Crystal record: SmGdSe3 (Pnma)

The starting structure is that of Sm2S3 (Pnma), with the Sm on one of its sites replaced by Gd, and S replaced by Se.

Method
VASP relaxed the atoms and the lattice in PBE+U, with PBE PAW potentials (Se, Sm_3, Gd), a 520 eV cutoff, Gaussian smearing of 0.05 eV, U = 6 eV on Gd f and 3×6×2 k-points along the computed cell's own vectors. The spins are collinear and spin–orbit coupling is left out, so no moment has an orbital part. An atom's moment is the part within a sphere round it, so the atoms' moments needn't add up to the cell's. In a test, a search of spin orders like the one below ended with antiparallel spins for three in four known antiferromagnets, and with parallel ones for seven in eight ferromagnets.

Computing times, on virtual CPUs of a shared server
Method | k-points | Work | Runs | Total CPU time
PBE+U (VASP) | 3×6×2 | 1 cell of 20 atoms, relaxed | 4 | 10 h
A total includes any relaxation, mostly from another method's geometry, and further runs for band edges, spin states, other properties or references, whose cells and meshes can differ.

The 4f electrons of Sm are frozen in the core, as in Sm³⁺, so no computed moment includes theirs. By Hund's rules the free ion has 0.71 μB, from spin and orbit together, and a crystal's field can lower that. The PBE+U formation energy is against the pure elements, each relaxed by the same method. It includes the fitted corrections of Wang et al. (2021) that the Materials Project uses: −0.472 eV for each Se. In a test on known compounds, such values lay typically 0.05 eV per atom from measured enthalpies, and over 0.18 in one case of ten. It doesn't show whether the crystal is stable against other compounds.

Structure
The crystal is orthorhombic, Pnma (No. 62), with a = 7.760 Å, b = 4.130 Å, c = 16.157 Å. These and the sites are of the conventional cell, and the computed one has 20 atoms.

Element | Site | Position | Spin moment in PBE+U, without the 4f electrons of Sm (μB)
Se | 4c | 0.3783, 1/4, 0.4337 | −0.03
Se | 4c | 0.1509, 1/4, 0.2175 | −0.01
Se | 4c | 0.0073, 1/4, 0.6081 | −0.03
Sm | 4c | 0.1395, 1/4, 0.7967 | −0.01
Gd | 4c | 0.2687, 1/4, 0.0426 | 6.87

Results
Property | Method and value
Net spin moment of the 20-atom cell, without the 4f electrons of Sm | PBE+U gives 28.00 μB
Formation energy | PBE+U gives −2.154 eV/atom
Volume | PBE+U gives 25.89 Å³ per atom

In PBE+U the state given has parallel spins, and a gap at the computed k-points. Its spins started with sizes of 7 μB on Gd. The crystal was first relaxed from a start with parallel spins, and two other patterns of signs were then tried at that geometry. The first state is the one given. The nearest other had antiparallel spins that cancel, and lay within 1 meV per atom of Gd of it, above or below. So small a difference leaves the true order open. The relaxation kept the symmetry of the atoms and their starting spins. Any distortions of under 0.02 Å were then averaged out.